Relaxed structures: CoSi2

In CoSi2, one Si atom in 16 was replaced by Ga, Ge or As. All runs used one cell of 24 atoms, in which the atoms and the lattice relaxed.

Ga substituting for Si in CoSi2 (Fm-3m), 1 in 16, relaxed in PBE (GPAW):
{"group": "F-43m", "cell": {"a": 10.788}, "sites": [["Co", "16e", 0.122, 0.122, 0.622], ["Co", "16e", 0.1249, 0.1249, 0.1249], ["Ga", "4d", 0.25, 0.25, 0.75], ["Si", "4a", 0, 0, 0], ["Si", "4b", 0, 0, 0.5], ["Si", "4c", 0.25, 0.25, 0.25], ["Si", "24f", 0, 0, 0.2494], ["Si", "24g", 0.0013, 0.25, 0.25]]}

Ge substituting for Si in CoSi2 (Fm-3m), 1 in 16, relaxed in PBE (GPAW):
{"group": "F-43m", "cell": {"a": 10.778}, "sites": [["Co", "16e", 0.1234, 0.1234, 0.6234], ["Co", "16e", 0.1248, 0.1248, 0.1248], ["Ge", "4d", 0.25, 0.25, 0.75], ["Si", "4a", 0, 0, 0], ["Si", "4b", 0, 0, 0.5], ["Si", "4c", 0.25, 0.25, 0.25], ["Si", "24f", 0, 0, 0.2499], ["Si", "24g", 0.0023, 0.25, 0.25]]}

As substituting for Si in CoSi2 (Fm-3m), 1 in 16, relaxed in PBE (GPAW):
{"group": "F-43m", "cell": {"a": 10.78}, "sites": [["As", "4d", 0.25, 0.25, 0.75], ["Co", "16e", 0.1246, 0.1246, 0.6246], ["Co", "16e", 0.1247, 0.1247, 0.1247], ["Si", "4a", 0, 0, 0], ["Si", "4b", 0, 0, 0.5], ["Si", "4c", 0.25, 0.25, 0.25], ["Si", "24f", 0, 0, 0.25], ["Si", "24g", 0.0048, 0.25, 0.25]]}
